Relaxed structures: PbSn2SSe2

In PbSn2SSe2, every Sn atom was replaced by Ge or Cd. Each began in the structure of PbSn2SSe2, and the atoms and the lattice relaxed within its symmetry.

PbSn2SSe2 (P-3m1), relaxed in r2SCAN (VASP):
{"group": "P-3m1", "cell": {"a": 4.244, "c": 10.393}, "sites": [["Pb", "1a", 0, 0, 0], ["S", "1b", 0, 0, 0.5], ["Se", "2d", "1/3", "2/3", 0.1783], ["Sn", "2d", "1/3", "2/3", 0.6547]]}

PbSn2SSe2 (P-3m1), relaxed in optB88-vdW (SIESTA):
{"group": "P-3m1", "cell": {"a": 4.305, "c": 10.521}, "sites": [["Pb", "1a", 0, 0, 0], ["S", "1b", 0, 0, 0.5], ["Se", "2d", "1/3", "2/3", 0.1768], ["Sn", "2d", "1/3", "2/3", 0.6553]]}

PbGe2SSe2 (P-3m1), unstable to distortion according to a learned potential, relaxed in PBEsol (VASP):
{"group": "P-3m1", "cell": {"a": 3.984, "c": 9.915}, "sites": [["Ge", "2d", "1/3", "2/3", 0.645], ["Pb", "1a", 0, 0, 0], ["S", "1b", 0, 0, 0.5], ["Se", "2d", "1/3", "2/3", 0.1973]]}

PbGe2SSe2 (P-3m1), unstable to distortion according to a learned potential, relaxed in optB88-vdW (SIESTA):
{"group": "P-3m1", "cell": {"a": 4.115, "c": 10.15}, "sites": [["Ge", "2d", "1/3", "2/3", 0.647], ["Pb", "1a", 0, 0, 0], ["S", "1b", 0, 0, 0.5], ["Se", "2d", "1/3", "2/3", 0.1935]]}

PbCd2SSe2 (P-3m1), relaxed in r2SCAN (VASP):
{"group": "P-3m1", "cell": {"a": 4.075, "c": 10.054}, "sites": [["Cd", "2d", "1/3", "2/3", 0.6501], ["Pb", "1a", 0, 0, 0], ["S", "1b", 0, 0, 0.5], ["Se", "2d", "1/3", "2/3", 0.1921]]}

PbCd2SSe2 (P-3m1), relaxed in PBEsol (VASP):
{"group": "P-3m1", "cell": {"a": 4.034, "c": 9.928}, "sites": [["Cd", "2d", "1/3", "2/3", 0.6498], ["Pb", "1a", 0, 0, 0], ["S", "1b", 0, 0, 0.5], ["Se", "2d", "1/3", "2/3", 0.1924]]}

PbCd2SSe2 (P-3m1), relaxed in TM (VASP):
{"group": "P-3m1", "cell": {"a": 4.045, "c": 9.993}, "sites": [["Cd", "2d", "1/3", "2/3", 0.6492], ["Pb", "1a", 0, 0, 0], ["S", "1b", 0, 0, 0.5], ["Se", "2d", "1/3", "2/3", 0.1934]]}

PbCd2SSe2 (P-3m1), relaxed in optB88-vdW (SIESTA):
{"group": "P-3m1", "cell": {"a": 4.107, "c": 10.044}, "sites": [["Cd", "2d", "1/3", "2/3", 0.6491], ["Pb", "1a", 0, 0, 0], ["S", "1b", 0, 0, 0.5], ["Se", "2d", "1/3", "2/3", 0.1944]]}

PbCd2SSe2 (P-3m1), held on the lattice of PbSn2SSe2, relaxed in r2SCAN (VASP):
{"group": "P-3m1", "cell": {"a": 4.245, "c": 10.393}, "sites": [["Cd", "2d", "1/3", "2/3", 0.6511], ["Pb", "1a", 0, 0, 0], ["S", "1b", 0, 0, 0.5], ["Se", "2d", "1/3", "2/3", 0.1917]]}

PbCd2SSe2 (P-3m1), held on the lattice of PbSn2SSe2, relaxed in PBEsol (VASP):
{"group": "P-3m1", "cell": {"a": 4.193, "c": 10.269}, "sites": [["Cd", "2d", "1/3", "2/3", 0.6508], ["Pb", "1a", 0, 0, 0], ["S", "1b", 0, 0, 0.5], ["Se", "2d", "1/3", "2/3", 0.1921]]}

PbCd2SSe2 (P-3m1), held on the lattice of PbSn2SSe2, relaxed in TM (VASP):
{"group": "P-3m1", "cell": {"a": 4.212, "c": 10.292}, "sites": [["Cd", "2d", "1/3", "2/3", 0.65], ["Pb", "1a", 0, 0, 0], ["S", "1b", 0, 0, 0.5], ["Se", "2d", "1/3", "2/3", 0.1933]]}

PbCd2SSe2 (P-3m1), held on the lattice of PbSn2SSe2, relaxed in optB88-vdW (SIESTA):
{"group": "P-3m1", "cell": {"a": 4.305, "c": 10.519}, "sites": [["Cd", "2d", "1/3", "2/3", 0.6496], ["Pb", "1a", 0, 0, 0], ["S", "1b", 0, 0, 0.5], ["Se", "2d", "1/3", "2/3", 0.1936]]}
